Relaxed structures: Sn5ZnO6

In Sn5ZnO6, every Zn atom was replaced by Mg or Cd. Each began in the structure of Sn5ZnO6, and the atoms and the lattice relaxed within its symmetry.

Sn5ZnO6 (P4mm), unstable to distortion according to a learned potential, relaxed in LDA (CP2K):
{"group": "P4mm", "cell": {"a": 3.794, "c": 13.824}, "sites": [["O", "2c", 0, 0.5, 0.0017], ["O", "2c", 0, 0.5, 0.3252], ["O", "2c", 0, 0.5, 0.6641], ["Sn", "1a", 0, 0, 0.0834], ["Sn", "1a", 0, 0, 0.4052], ["Sn", "1a", 0, 0, 0.7451], ["Sn", "1b", 0.5, 0.5, 0.5803], ["Sn", "1b", 0.5, 0.5, 0.9175], ["Zn", "1b", 0.5, 0.5, 0.2865]]}

Sn5MgO6 (P4mm), unstable to distortion according to a learned potential, relaxed in LDA (CP2K):
{"group": "P4mm", "cell": {"a": 3.802, "c": 13.988}, "sites": [["Mg", "1b", 0.5, 0.5, 0.296], ["O", "2c", 0, 0.5, 0.3318], ["O", "2c", 0, 0.5, 0.664], ["O", "2c", 0, 0.5, 0.9965], ["Sn", "1a", 0, 0, 0.0756], ["Sn", "1a", 0, 0, 0.4089], ["Sn", "1a", 0, 0, 0.7425], ["Sn", "1b", 0.5, 0.5, 0.5801], ["Sn", "1b", 0.5, 0.5, 0.9121]]}

Sn5CdO6 (P4mm), unstable to distortion according to a learned potential, relaxed in LDA (CP2K):
{"group": "P4mm", "cell": {"a": 3.79, "c": 13.842}, "sites": [["Cd", "1b", 0.5, 0.5, 0.2551], ["O", "2c", 0, 0.5, 0.0029], ["O", "2c", 0, 0.5, 0.3349], ["O", "2c", 0, 0.5, 0.6668], ["Sn", "1a", 0, 0, 0.0844], ["Sn", "1a", 0, 0, 0.4078], ["Sn", "1a", 0, 0, 0.7455], ["Sn", "1b", 0.5, 0.5, 0.58], ["Sn", "1b", 0.5, 0.5, 0.918]]}

Sn5CdO6 (P4mm), held on the lattice of Sn5ZnO6, relaxed in r2SCAN+D3(BJ) (VASP):
{"group": "P4mm", "cell": {"a": 3.819, "c": 14.109}, "sites": [["Cd", "1b", 0.5, 0.5, 0.2588], ["O", "2c", 0, 0.5, 0.0021], ["O", "2c", 0, 0.5, 0.3365], ["O", "2c", 0, 0.5, 0.6665], ["Sn", "1a", 0, 0, 0.0814], ["Sn", "1a", 0, 0, 0.4083], ["Sn", "1a", 0, 0, 0.7435], ["Sn", "1b", 0.5, 0.5, 0.5805], ["Sn", "1b", 0.5, 0.5, 0.9175]]}

Sn5CdO6 (P4mm), held on the lattice of Sn5ZnO6, relaxed in PBE+D3(BJ) (VASP):
{"group": "P4mm", "cell": {"a": 3.862, "c": 13.912}, "sites": [["Cd", "1b", 0.5, 0.5, 0.2564], ["O", "2c", 0, 0.5, 0.0032], ["O", "2c", 0, 0.5, 0.3336], ["O", "2c", 0, 0.5, 0.6674], ["Sn", "1a", 0, 0, 0.0839], ["Sn", "1a", 0, 0, 0.4082], ["Sn", "1a", 0, 0, 0.7463], ["Sn", "1b", 0.5, 0.5, 0.58], ["Sn", "1b", 0.5, 0.5, 0.9168]]}

Sn5CdO6 (P4mm), held on the lattice of Sn5ZnO6, relaxed in LDA (CP2K):
{"group": "P4mm", "cell": {"a": 3.795, "c": 13.822}, "sites": [["Cd", "1b", 0.5, 0.5, 0.2552], ["O", "2c", 0, 0.5, 0.003], ["O", "2c", 0, 0.5, 0.3348], ["O", "2c", 0, 0.5, 0.6668], ["Sn", "1a", 0, 0, 0.0843], ["Sn", "1a", 0, 0, 0.4077], ["Sn", "1a", 0, 0, 0.7455], ["Sn", "1b", 0.5, 0.5, 0.58], ["Sn", "1b", 0.5, 0.5, 0.918]]}
